Relaxed structures: PtO2

Biaxial strain was applied to PtO2 in the (111) plane. Positive strain is tensile. The atoms and the rest of the lattice relaxed, so that the only stress is the imposed one.

PtO2 (Pa-3), relaxed in r2SCAN (VASP):
{"group": "Pa-3", "cell": {"a": 4.933}, "sites": [["O", "8c", 0.1558, 0.6558, 0.8442], ["Pt", "4a", 0, 0, 0]]}

PtO2 (Pa-3), relaxed in PBEsol (VASP):
{"group": "Pa-3", "cell": {"a": 4.913}, "sites": [["O", "8c", 0.1545, 0.6545, 0.8455], ["Pt", "4a", 0, 0, 0]]}

PtO2 (Pa-3), relaxed in mBEEF (VASP):
{"group": "Pa-3", "cell": {"a": 4.906}, "sites": [["O", "8c", 0.1563, 0.6563, 0.8437], ["Pt", "4a", 0, 0, 0]]}

PtO2 (Pa-3), -2.4% biaxial strain in the (111) plane, relaxed in r2SCAN (VASP):
{"group": "R-3", "cell": {"a": 6.808, "c": 8.683}, "sites": [["O", "6c", 0, 0, 0.3492], ["O", "18f", 0.0412, 0.7714, 0.1172], ["Pt", "3a", 0, 0, 0], ["Pt", "9e", 0, 0.5, 0]]}

PtO2 (Pa-3), -2.4% biaxial strain in the (111) plane, relaxed in PBEsol (VASP):
{"group": "R-3", "cell": {"a": 6.781, "c": 8.665}, "sites": [["O", "6c", 0, 0, 0.3511], ["O", "18f", 0.0405, 0.7712, 0.1175], ["Pt", "3a", 0, 0, 0], ["Pt", "9e", 0, 0.5, 0]]}

PtO2 (Pa-3), -2.4% biaxial strain in the (111) plane, relaxed in mBEEF (VASP):
{"group": "R-3", "cell": {"a": 6.771, "c": 8.626}, "sites": [["O", "6c", 0, 0, 0.3482], ["O", "18f", 0.0417, 0.7716, 0.1169], ["Pt", "3a", 0, 0, 0], ["Pt", "9e", 0, 0.5, 0]]}

PtO2 (Pa-3), -1.2% biaxial strain in the (111) plane, relaxed in r2SCAN (VASP):
{"group": "R-3", "cell": {"a": 6.892, "c": 8.614}, "sites": [["O", "6c", 0, 0, 0.3469], ["O", "18f", 0.0413, 0.771, 0.1159], ["Pt", "3a", 0, 0, 0], ["Pt", "9e", 0, 0.5, 0]]}

PtO2 (Pa-3), -1.2% biaxial strain in the (111) plane, relaxed in PBEsol (VASP):
{"group": "R-3", "cell": {"a": 6.864, "c": 8.585}, "sites": [["O", "6c", 0, 0, 0.3482], ["O", "18f", 0.0401, 0.7705, 0.1163], ["Pt", "3a", 0, 0, 0], ["Pt", "9e", 0, 0.5, 0]]}

PtO2 (Pa-3), -1.2% biaxial strain in the (111) plane, relaxed in mBEEF (VASP):
{"group": "R-3", "cell": {"a": 6.855, "c": 8.562}, "sites": [["O", "6c", 0, 0, 0.3461], ["O", "18f", 0.0419, 0.7713, 0.1157], ["Pt", "3a", 0, 0, 0], ["Pt", "9e", 0, 0.5, 0]]}

PtO2 (Pa-3), +1.2% biaxial strain in the (111) plane, relaxed in r2SCAN (VASP):
{"group": "R-3", "cell": {"a": 7.059, "c": 8.479}, "sites": [["O", "6c", 0, 0, 0.342], ["O", "18f", 0.041, 0.2709, 0.1136], ["Pt", "3a", 0, 0, 0], ["Pt", "9e", 0, 0.5, 0]]}

PtO2 (Pa-3), +1.2% biaxial strain in the (111) plane, relaxed in PBEsol (VASP):
{"group": "R-3", "cell": {"a": 7.031, "c": 8.426}, "sites": [["O", "6c", 0, 0, 0.3411], ["O", "18f", 0.0379, 0.2696, 0.1141], ["Pt", "3a", 0, 0, 0], ["Pt", "9e", 0, 0.5, 0]]}

PtO2 (Pa-3), +1.2% biaxial strain in the (111) plane, relaxed in mBEEF (VASP):
{"group": "R-3", "cell": {"a": 7.021, "c": 8.438}, "sites": [["O", "6c", 0, 0, 0.3418], ["O", "18f", 0.0417, 0.2712, 0.1135], ["Pt", "3a", 0, 0, 0], ["Pt", "9e", 0, 0.5, 0]]}

PtO2 (Pa-3), +2.4% biaxial strain in the (111) plane, relaxed in r2SCAN (VASP):
{"group": "R-3", "cell": {"a": 7.143, "c": 8.41}, "sites": [["O", "6c", 0, 0, 0.3399], ["O", "18f", 0.0401, 0.2709, 0.1126], ["Pt", "3a", 0, 0, 0], ["Pt", "9e", 0, 0.5, 0]]}

PtO2 (Pa-3), +2.4% biaxial strain in the (111) plane, relaxed in PBEsol (VASP):
{"group": "R-3", "cell": {"a": 7.114, "c": 8.352}, "sites": [["O", "6c", 0, 0, 0.3388], ["O", "18f", 0.0366, 0.2694, 0.1132], ["Pt", "3a", 0, 0, 0], ["Pt", "9e", 0, 0.5, 0]]}

PtO2 (Pa-3), +2.4% biaxial strain in the (111) plane, relaxed in mBEEF (VASP):
{"group": "R-3", "cell": {"a": 7.104, "c": 8.377}, "sites": [["O", "6c", 0, 0, 0.34], ["O", "18f", 0.0413, 0.2714, 0.1125], ["Pt", "3a", 0, 0, 0], ["Pt", "9e", 0, 0.5, 0]]}

PtO2 (Pa-3), +2.4% biaxial strain in the (111) plane, other dimensions held, relaxed in r2SCAN (VASP):
{"group": "R-3", "cell": {"a": 7.143, "c": 8.543}, "sites": [["O", "6c", 0, 0, 0.3392], ["O", "18f", 0.0426, 0.2719, 0.113], ["Pt", "3a", 0, 0, 0], ["Pt", "9e", 0, 0.5, 0]]}

PtO2 (Pa-3), +2.4% biaxial strain in the (111) plane, other dimensions held, relaxed in PBEsol (VASP):
{"group": "R-3", "cell": {"a": 7.114, "c": 8.509}, "sites": [["O", "6c", 0, 0, 0.3385], ["O", "18f", 0.0396, 0.2705, 0.1137], ["Pt", "3a", 0, 0, 0], ["Pt", "9e", 0, 0.5, 0]]}

PtO2 (Pa-3), +2.4% biaxial strain in the (111) plane, other dimensions held, relaxed in mBEEF (VASP):
{"group": "R-3", "cell": {"a": 7.104, "c": 8.497}, "sites": [["O", "6c", 0, 0, 0.3398], ["O", "18f", 0.0436, 0.2723, 0.1128], ["Pt", "3a", 0, 0, 0], ["Pt", "9e", 0, 0.5, 0]]}
